Relaxed structures: Zn2GaPN4

Biaxial strain was applied to Zn2GaPN4 in the (001) plane. Positive strain is tensile. The atoms and the rest of the lattice relaxed, so that the only stress is the imposed one.

Zn2GaPN4 (I-4), relaxed in HSE06 (our DFT code):
{"group": "I-4", "cell": {"a": 4.479, "c": 8.474}, "sites": [["Ga", "2b", 0, 0, 0.5], ["N", "8g", 0.2033, 0.2787, 0.3636], ["P", "2c", 0, 0.5, 0.25], ["Zn", "2a", 0, 0, 0], ["Zn", "2d", 0, 0.5, 0.75]]}

Zn2GaPN4 (I-4), relaxed in PBEsol+U (VASP):
{"group": "I-4", "cell": {"a": 4.389, "c": 8.436}, "sites": [["Ga", "2b", 0, 0, 0.5], ["N", "8g", 0.2158, 0.2789, 0.3638], ["P", "2c", 0, 0.5, 0.25], ["Zn", "2a", 0, 0, 0], ["Zn", "2d", 0, 0.5, 0.75]]}

Zn2GaPN4 (I-4), relaxed in optPBE-vdW (VASP):
{"group": "I-4", "cell": {"a": 4.53, "c": 8.583}, "sites": [["Ga", "2b", 0, 0, 0.5], ["N", "8g", 0.2036, 0.2793, 0.3634], ["P", "2c", 0, 0.5, 0.25], ["Zn", "2a", 0, 0, 0], ["Zn", "2d", 0, 0.5, 0.75]]}

Zn2GaPN4 (I-4), relaxed in r2SCAN+D4 (our DFT code):
{"group": "I-4", "cell": {"a": 4.455, "c": 8.45}, "sites": [["Ga", "2b", 0, 0, 0.5], ["N", "8g", 0.2052, 0.2782, 0.3638], ["P", "2c", 0, 0.5, 0.25], ["Zn", "2a", 0, 0, 0], ["Zn", "2d", 0, 0.5, 0.75]]}

Zn2GaPN4 (I-4), relaxed in LDA (CP2K):
{"group": "I-4", "cell": {"a": 4.428, "c": 8.453}, "sites": [["Ga", "2b", 0, 0, 0.5], ["N", "8g", 0.2076, 0.2783, 0.3636], ["P", "2c", 0, 0.5, 0.25], ["Zn", "2a", 0, 0, 0], ["Zn", "2d", 0, 0.5, 0.75]]}

Zn2GaPN4 (I-4), +1% biaxial strain in the (001) plane, relaxed in HSE06 (our DFT code):
{"group": "I-4", "cell": {"a": 4.524, "c": 8.378}, "sites": [["Ga", "2b", 0, 0, 0.5], ["N", "8g", 0.2026, 0.2791, 0.3637], ["P", "2c", 0, 0.5, 0.25], ["Zn", "2a", 0, 0, 0], ["Zn", "2d", 0, 0.5, 0.75]]}

Zn2GaPN4 (I-4), +1% biaxial strain in the (001) plane, relaxed in PBEsol (our DFT code):
{"group": "I-4", "cell": {"a": 4.503, "c": 8.398}, "sites": [["Ga", "2b", 0, 0, 0.5], ["N", "8g", 0.2061, 0.2784, 0.364], ["P", "2c", 0, 0.5, 0.25], ["Zn", "2a", 0, 0, 0], ["Zn", "2d", 0, 0.5, 0.75]]}

Zn2GaPN4 (I-4), +1% biaxial strain in the (001) plane, relaxed in r2SCAN (our DFT code):
{"group": "I-4", "cell": {"a": 4.516, "c": 8.383}, "sites": [["Ga", "2b", 0, 0, 0.5], ["N", "8g", 0.204, 0.2789, 0.3639], ["P", "2c", 0, 0.5, 0.25], ["Zn", "2a", 0, 0, 0], ["Zn", "2d", 0, 0.5, 0.75]]}

Zn2GaPN4 (I-4), +1% biaxial strain in the (001) plane, relaxed in PBEsol+U (VASP):
{"group": "I-4", "cell": {"a": 4.432, "c": 8.342}, "sites": [["Ga", "2b", 0, 0, 0.5], ["N", "8g", 0.215, 0.2793, 0.364], ["P", "2c", 0, 0.5, 0.25], ["Zn", "2a", 0, 0, 0], ["Zn", "2d", 0, 0.5, 0.75]]}

Zn2GaPN4 (I-4), +1% biaxial strain in the (001) plane, relaxed in optPBE-vdW (VASP):
{"group": "I-4", "cell": {"a": 4.575, "c": 8.489}, "sites": [["Ga", "2b", 0, 0, 0.5], ["N", "8g", 0.2029, 0.2798, 0.3636], ["P", "2c", 0, 0.5, 0.25], ["Zn", "2a", 0, 0, 0], ["Zn", "2d", 0, 0.5, 0.75]]}

Zn2GaPN4 (I-4), +1% biaxial strain in the (001) plane, relaxed in r2SCAN+D4 (our DFT code):
{"group": "I-4", "cell": {"a": 4.5, "c": 8.352}, "sites": [["Ga", "2b", 0, 0, 0.5], ["N", "8g", 0.2045, 0.2786, 0.3639], ["P", "2c", 0, 0.5, 0.25], ["Zn", "2a", 0, 0, 0], ["Zn", "2d", 0, 0.5, 0.75]]}

Zn2GaPN4 (I-4), +1% biaxial strain in the (001) plane, relaxed in LDA (CP2K):
{"group": "I-4", "cell": {"a": 4.472, "c": 8.356}, "sites": [["Ga", "2b", 0, 0, 0.5], ["N", "8g", 0.2069, 0.2787, 0.3638], ["P", "2c", 0, 0.5, 0.25], ["Zn", "2a", 0, 0, 0], ["Zn", "2d", 0, 0.5, 0.75]]}

Zn2GaPN4 (I-4), +2% biaxial strain in the (001) plane, relaxed in HSE06 (our DFT code):
{"group": "I-4", "cell": {"a": 4.568, "c": 8.28}, "sites": [["Ga", "2b", 0, 0, 0.5], ["N", "8g", 0.2018, 0.2796, 0.364], ["P", "2c", 0, 0.5, 0.25], ["Zn", "2a", 0, 0, 0], ["Zn", "2d", 0, 0.5, 0.75]]}

Zn2GaPN4 (I-4), +2% biaxial strain in the (001) plane, relaxed in PBEsol (our DFT code):
{"group": "I-4", "cell": {"a": 4.547, "c": 8.299}, "sites": [["Ga", "2b", 0, 0, 0.5], ["N", "8g", 0.2054, 0.2789, 0.3642], ["P", "2c", 0, 0.5, 0.25], ["Zn", "2a", 0, 0, 0], ["Zn", "2d", 0, 0.5, 0.75]]}

Zn2GaPN4 (I-4), +2% biaxial strain in the (001) plane, relaxed in r2SCAN (our DFT code):
{"group": "I-4", "cell": {"a": 4.561, "c": 8.285}, "sites": [["Ga", "2b", 0, 0, 0.5], ["N", "8g", 0.2032, 0.2793, 0.3641], ["P", "2c", 0, 0.5, 0.25], ["Zn", "2a", 0, 0, 0], ["Zn", "2d", 0, 0.5, 0.75]]}

Zn2GaPN4 (I-4), +2% biaxial strain in the (001) plane, relaxed in PBEsol+U (VASP):
{"group": "I-4", "cell": {"a": 4.476, "c": 8.246}, "sites": [["Ga", "2b", 0, 0, 0.5], ["N", "8g", 0.2142, 0.2797, 0.3641], ["P", "2c", 0, 0.5, 0.25], ["Zn", "2a", 0, 0, 0], ["Zn", "2d", 0, 0.5, 0.75]]}

Zn2GaPN4 (I-4), +2% biaxial strain in the (001) plane, relaxed in optPBE-vdW (VASP):
{"group": "I-4", "cell": {"a": 4.62, "c": 8.393}, "sites": [["Ga", "2b", 0, 0, 0.5], ["N", "8g", 0.2021, 0.2803, 0.3639], ["P", "2c", 0, 0.5, 0.25], ["Zn", "2a", 0, 0, 0], ["Zn", "2d", 0, 0.5, 0.75]]}

Zn2GaPN4 (I-4), +2% biaxial strain in the (001) plane, relaxed in r2SCAN+D4 (our DFT code):
{"group": "I-4", "cell": {"a": 4.544, "c": 8.253}, "sites": [["Ga", "2b", 0, 0, 0.5], ["N", "8g", 0.2038, 0.2791, 0.3642], ["P", "2c", 0, 0.5, 0.25], ["Zn", "2a", 0, 0, 0], ["Zn", "2d", 0, 0.5, 0.75]]}

Zn2GaPN4 (I-4), +2% biaxial strain in the (001) plane, relaxed in LDA (CP2K):
{"group": "I-4", "cell": {"a": 4.516, "c": 8.259}, "sites": [["Ga", "2b", 0, 0, 0.5], ["N", "8g", 0.2062, 0.2792, 0.3639], ["P", "2c", 0, 0.5, 0.25], ["Zn", "2a", 0, 0, 0], ["Zn", "2d", 0, 0.5, 0.75]]}

Zn2GaPN4 (I-4), +3% biaxial strain in the (001) plane, relaxed in HSE06 (our DFT code):
{"group": "I-4", "cell": {"a": 4.613, "c": 8.18}, "sites": [["Ga", "2b", 0, 0, 0.5], ["N", "8g", 0.201, 0.2801, 0.3642], ["P", "2c", 0, 0.5, 0.25], ["Zn", "2a", 0, 0, 0], ["Zn", "2d", 0, 0.5, 0.75]]}

Zn2GaPN4 (I-4), +3% biaxial strain in the (001) plane, relaxed in PBEsol (our DFT code):
{"group": "I-4", "cell": {"a": 4.592, "c": 8.199}, "sites": [["Ga", "2b", 0, 0, 0.5], ["N", "8g", 0.2047, 0.2794, 0.3644], ["P", "2c", 0, 0.5, 0.25], ["Zn", "2a", 0, 0, 0], ["Zn", "2d", 0, 0.5, 0.75]]}

Zn2GaPN4 (I-4), +3% biaxial strain in the (001) plane, relaxed in r2SCAN (our DFT code):
{"group": "I-4", "cell": {"a": 4.605, "c": 8.186}, "sites": [["Ga", "2b", 0, 0, 0.5], ["N", "8g", 0.2025, 0.2798, 0.3644], ["P", "2c", 0, 0.5, 0.25], ["Zn", "2a", 0, 0, 0], ["Zn", "2d", 0, 0.5, 0.75]]}

Zn2GaPN4 (I-4), +3% biaxial strain in the (001) plane, relaxed in PBEsol+U (VASP):
{"group": "I-4", "cell": {"a": 4.52, "c": 8.148}, "sites": [["Ga", "2b", 0, 0, 0.5], ["N", "8g", 0.2134, 0.2801, 0.3643], ["P", "2c", 0, 0.5, 0.25], ["Zn", "2a", 0, 0, 0], ["Zn", "2d", 0, 0.5, 0.75]]}

Zn2GaPN4 (I-4), +3% biaxial strain in the (001) plane, relaxed in optPBE-vdW (VASP):
{"group": "I-4", "cell": {"a": 4.666, "c": 8.296}, "sites": [["Ga", "2b", 0, 0, 0.5], ["N", "8g", 0.2013, 0.2808, 0.3641], ["P", "2c", 0, 0.5, 0.25], ["Zn", "2a", 0, 0, 0], ["Zn", "2d", 0, 0.5, 0.75]]}

Zn2GaPN4 (I-4), +3% biaxial strain in the (001) plane, relaxed in r2SCAN+D4 (our DFT code):
{"group": "I-4", "cell": {"a": 4.589, "c": 8.152}, "sites": [["Ga", "2b", 0, 0, 0.5], ["N", "8g", 0.203, 0.2796, 0.3644], ["P", "2c", 0, 0.5, 0.25], ["Zn", "2a", 0, 0, 0], ["Zn", "2d", 0, 0.5, 0.75]]}

Zn2GaPN4 (I-4), +3% biaxial strain in the (001) plane, relaxed in LDA (CP2K):
{"group": "I-4", "cell": {"a": 4.561, "c": 8.16}, "sites": [["Ga", "2b", 0, 0, 0.5], ["N", "8g", 0.2055, 0.2796, 0.3642], ["P", "2c", 0, 0.5, 0.25], ["Zn", "2a", 0, 0, 0], ["Zn", "2d", 0, 0.5, 0.75]]}

Zn2GaPN4 (I-4), +3% biaxial strain in the (001) plane, other dimensions held, relaxed in HSE06 (our DFT code):
{"group": "I-4", "cell": {"a": 4.613, "c": 8.474}, "sites": [["Ga", "2b", 0, 0, 0.5], ["N", "8g", 0.1998, 0.2802, 0.3636], ["P", "2c", 0, 0.5, 0.25], ["Zn", "2a", 0, 0, 0], ["Zn", "2d", 0, 0.5, 0.75]]}

Zn2GaPN4 (I-4), +3% biaxial strain in the (001) plane, other dimensions held, relaxed in PBEsol (our DFT code):
{"group": "I-4", "cell": {"a": 4.592, "c": 8.495}, "sites": [["Ga", "2b", 0, 0, 0.5], ["N", "8g", 0.2036, 0.2796, 0.3639], ["P", "2c", 0, 0.5, 0.25], ["Zn", "2a", 0, 0, 0], ["Zn", "2d", 0, 0.5, 0.75]]}

Zn2GaPN4 (I-4), +3% biaxial strain in the (001) plane, other dimensions held, relaxed in r2SCAN (our DFT code):
{"group": "I-4", "cell": {"a": 4.605, "c": 8.48}, "sites": [["Ga", "2b", 0, 0, 0.5], ["N", "8g", 0.2014, 0.2799, 0.3638], ["P", "2c", 0, 0.5, 0.25], ["Zn", "2a", 0, 0, 0], ["Zn", "2d", 0, 0.5, 0.75]]}

Zn2GaPN4 (I-4), +3% biaxial strain in the (001) plane, other dimensions held, relaxed in PBEsol+U (VASP):
{"group": "I-4", "cell": {"a": 4.52, "c": 8.436}, "sites": [["Ga", "2b", 0, 0, 0.5], ["N", "8g", 0.2121, 0.2804, 0.3639], ["P", "2c", 0, 0.5, 0.25], ["Zn", "2a", 0, 0, 0], ["Zn", "2d", 0, 0.5, 0.75]]}

Zn2GaPN4 (I-4), +3% biaxial strain in the (001) plane, other dimensions held, relaxed in optPBE-vdW (VASP):
{"group": "I-4", "cell": {"a": 4.666, "c": 8.582}, "sites": [["Ga", "2b", 0, 0, 0.5], ["N", "8g", 0.2004, 0.281, 0.3636], ["P", "2c", 0, 0.5, 0.25], ["Zn", "2a", 0, 0, 0], ["Zn", "2d", 0, 0.5, 0.75]]}

Zn2GaPN4 (I-4), +3% biaxial strain in the (001) plane, other dimensions held, relaxed in r2SCAN+D4 (our DFT code):
{"group": "I-4", "cell": {"a": 4.589, "c": 8.45}, "sites": [["Ga", "2b", 0, 0, 0.5], ["N", "8g", 0.2019, 0.2797, 0.3639], ["P", "2c", 0, 0.5, 0.25], ["Zn", "2a", 0, 0, 0], ["Zn", "2d", 0, 0.5, 0.75]]}

Zn2GaPN4 (I-4), +3% biaxial strain in the (001) plane, other dimensions held, relaxed in LDA (CP2K):
{"group": "I-4", "cell": {"a": 4.561, "c": 8.452}, "sites": [["Ga", "2b", 0, 0, 0.5], ["N", "8g", 0.2045, 0.2798, 0.3637], ["P", "2c", 0, 0.5, 0.25], ["Zn", "2a", 0, 0, 0], ["Zn", "2d", 0, 0.5, 0.75]]}
